Relaxed structures: Fe3Al

In Fe3Al, one Al atom in 8 was replaced by Cd or In. All runs used one cell of 32 atoms, in which the atoms and the lattice relaxed.

Cd substituting for Al in Fe3Al (Fm-3m), 1 in 8, spin-polarized, relaxed in PBE (VASP):
{"group": "Fm-3m", "cell": {"a": 11.552}, "sites": [["Al", "4b", 0, 0, 0.5], ["Al", "24d", 0, 0.25, 0.25], ["Cd", "4a", 0, 0, 0], ["Fe", "8c", 0.25, 0.25, 0.25], ["Fe", "24e", 0, 0, 0.2516], ["Fe", "32f", 0.1255, 0.1255, 0.3745], ["Fe", "32f", 0.1288, 0.1288, 0.1288]]}

In substituting for Al in Fe3Al (Fm-3m), 1 in 8, spin-polarized, relaxed in PBE (VASP):
{"group": "Fm-3m", "cell": {"a": 11.548}, "sites": [["Al", "4b", 0, 0, 0.5], ["Al", "24d", 0, 0.25, 0.25], ["Fe", "8c", 0.25, 0.25, 0.25], ["Fe", "24e", 0, 0, 0.2517], ["Fe", "32f", 0.1253, 0.1253, 0.3747], ["Fe", "32f", 0.129, 0.129, 0.129], ["In", "4a", 0, 0, 0]]}
